Relaxed structures: K2YSbTe4

In K2YSbTe4, every K atom was replaced by Na, Rb or Cs. Each began in the structure of K2YSbTe4, and the atoms and the lattice relaxed within its symmetry.

Rb2YSbTe4 (P2/m), relaxed in PBEsol:
{"group": "P2/m", "cell": {"a": 7.776, "b": 4.453, "c": 8.755, "beta": 106.93}, "sites": [["Rb", "1a", 0, 0, 0], ["Rb", "1e", 0.5, 0.5, 0], ["Sb", "1g", 0.5, 0, 0.5], ["Te", "2m", 0.234, 0, 0.6992], ["Te", "2n", 0.2662, 0.5, 0.3012], ["Y", "1f", 0, 0.5, 0.5]]}

Cs2YSbTe4 (P2/m), relaxed in PBEsol:
{"group": "P2/m", "cell": {"a": 7.813, "b": 4.473, "c": 9.093, "beta": 106.35}, "sites": [["Cs", "1a", 0, 0, 0], ["Cs", "1e", 0.5, 0.5, 0], ["Sb", "1g", 0.5, 0, 0.5], ["Te", "2m", 0.2308, 0, 0.6902], ["Te", "2n", 0.2691, 0.5, 0.3102], ["Y", "1f", 0, 0.5, 0.5]]}

Rb2YSbTe4 (P2/m), held on the lattice of K2YSbTe4, relaxed in r2SCAN:
{"group": "P2/m", "cell": {"a": 7.826, "b": 4.49, "c": 8.563, "beta": 107.52}, "sites": [["Rb", "1a", 0, 0, 0], ["Rb", "1e", 0.5, 0.5, 0], ["Sb", "1g", 0.5, 0, 0.5], ["Te", "2m", 0.2354, 0, 0.703], ["Te", "2n", 0.2653, 0.5, 0.2975], ["Y", "1f", 0, 0.5, 0.5]]}

Rb2YSbTe4 (P2/m), held on the lattice of K2YSbTe4, relaxed in PBEsol:
{"group": "P2/m", "cell": {"a": 7.726, "b": 4.426, "c": 8.474, "beta": 107.42}, "sites": [["Rb", "1a", 0, 0, 0], ["Rb", "1e", 0.5, 0.5, 0], ["Sb", "1g", 0.5, 0, 0.5], ["Te", "2m", 0.2355, 0, 0.7035], ["Te", "2n", 0.2648, 0.5, 0.2969], ["Y", "1f", 0, 0.5, 0.5]]}
